Relaxed structures: MgCuP

One point defect at a time was put into MgCuP: Mg vacancy; Cu vacancy. The perfect cell has 24 atoms. Its lattice was held, and the atoms relaxed.

MgCuP (Pnma), relaxed in r2SCAN (VASP):
{"group": "Pnma", "cell": {"a": 6.487, "b": 3.819, "c": 7.086}, "sites": [["Cu", "4c", 0.1252, 0.25, 0.0614], ["Mg", "4c", 0.0315, 0.25, 0.6801], ["P", "4c", 0.2468, 0.75, 0.8782]]}

A neutral Mg vacancy in MgCuP (Pnma), 24-atom cell, relaxed in r2SCAN (VASP):
23
Lattice="-6.487 3.8189 0 6.487 3.8189 0 0 -3.8189 -7.0856" pbc="T T T"
Cu -0.852 -0.955 -6.699
Cu -0.899 2.864 -6.627
P 1.583 2.864 -6.263
P 1.516 -0.955 -6.237
Mg 3.427 0.916 -5.81
Mg -3.06 0.994 -5.81
Mg 0.179 1.038 -4.756
Mg 0.179 4.691 -4.756
P -1.667 -0.955 -4.395
P -1.685 2.864 -4.36
Cu -4.073 2.864 -3.985
Cu 2.395 2.864 -3.977
Cu 4.122 0.949 -3.093
Cu -2.365 0.96 -3.093
P 1.706 0.945 -2.699
P 1.706 4.783 -2.699
Mg -0.173 -0.955 -2.255
Mg -3.346 2.864 -1.312
Mg 2.995 2.864 -1.284
P -1.559 0.941 -0.843
P -1.559 4.788 -0.843
Cu 0.807 0.972 -0.48
Cu 0.807 4.756 -0.48

A neutral Mg vacancy in MgCuP (Pnma), 24-atom cell, relaxed in PBEsol (VASP):
23
Lattice="-6.456 3.8156 0 6.456 3.8156 0 0 -3.8156 -7.0477" pbc="T T T"
Cu -0.856 -0.954 -6.659
Cu -0.909 2.862 -6.593
P 1.495 -0.954 -6.195
P 1.556 2.862 -6.233
Mg 3.402 0.914 -5.783
Mg -3.054 0.993 -5.783
Mg 0.164 1.033 -4.733
Mg 0.164 4.691 -4.733
P -1.675 -0.954 -4.38
P -1.689 2.862 -4.324
Cu -4.078 2.862 -3.957
Cu 2.376 2.862 -3.962
Cu -2.352 0.956 -3.081
Cu 4.104 0.952 -3.081
P 1.704 0.959 -2.678
P 1.704 4.764 -2.678
Mg -0.154 -0.954 -2.246
Mg -3.325 2.862 -1.307
Mg 3.012 2.862 -1.27
P -1.527 0.948 -0.851
P -1.527 4.775 -0.851
Cu 0.825 0.974 -0.468
Cu 0.825 4.75 -0.468

A neutral Cu vacancy in MgCuP (Pnma), 24-atom cell, relaxed in r2SCAN (VASP):
23
Lattice="-6.487 3.8189 0 6.487 3.8189 0 0 -3.8189 -7.0856" pbc="T T T"
Cu -0.807 -0.987 -6.623
Cu -0.807 2.897 -6.623
P 1.597 -0.926 -6.262
P 1.597 2.836 -6.262
Mg 3.515 0.955 -5.787
Mg -3.015 0.955 -5.682
Mg 0.151 0.955 -4.809
Mg 0.136 4.774 -4.838
P -1.676 -0.949 -4.383
P -1.676 2.858 -4.383
Cu -4.077 2.87 -4.002
Cu 2.41 2.858 -4.002
Cu 4.036 0.955 -3.053
P 1.647 4.774 -2.751
P 1.651 0.955 -2.695
Mg -0.231 -0.944 -2.263
Mg -0.231 2.854 -2.263
Mg -3.406 2.747 -1.344
Mg 3.081 2.981 -1.344
P -1.536 0.955 -0.842
P -1.621 4.774 -0.808
Cu 0.77 4.774 -0.472
Cu 0.904 0.955 -0.426

A neutral Cu vacancy in MgCuP (Pnma), 24-atom cell, relaxed in PBEsol (VASP):
23
Lattice="-6.456 3.8156 0 6.456 3.8156 0 0 -3.8156 -7.0477" pbc="T T T"
Cu -0.825 -0.983 -6.588
Cu -0.825 2.891 -6.588
P 1.574 -0.925 -6.227
P 1.574 2.833 -6.227
Mg 3.483 0.954 -5.766
Mg -3.029 0.954 -5.658
Mg 0.14 0.954 -4.78
Mg 0.118 4.77 -4.811
P -1.687 -0.939 -4.353
P -1.687 2.847 -4.353
Cu 2.381 2.849 -3.978
Cu -4.075 2.874 -3.978
Cu 4.044 0.954 -3.049
P 1.664 0.954 -2.673
P 1.662 4.77 -2.738
Mg -0.204 -0.953 -2.252
Mg -0.204 2.86 -2.252
Mg -3.369 2.754 -1.334
Mg 3.087 2.97 -1.334
P -1.509 0.954 -0.853
P -1.601 4.77 -0.801
Cu 0.787 4.77 -0.466
Cu 0.905 0.954 -0.418
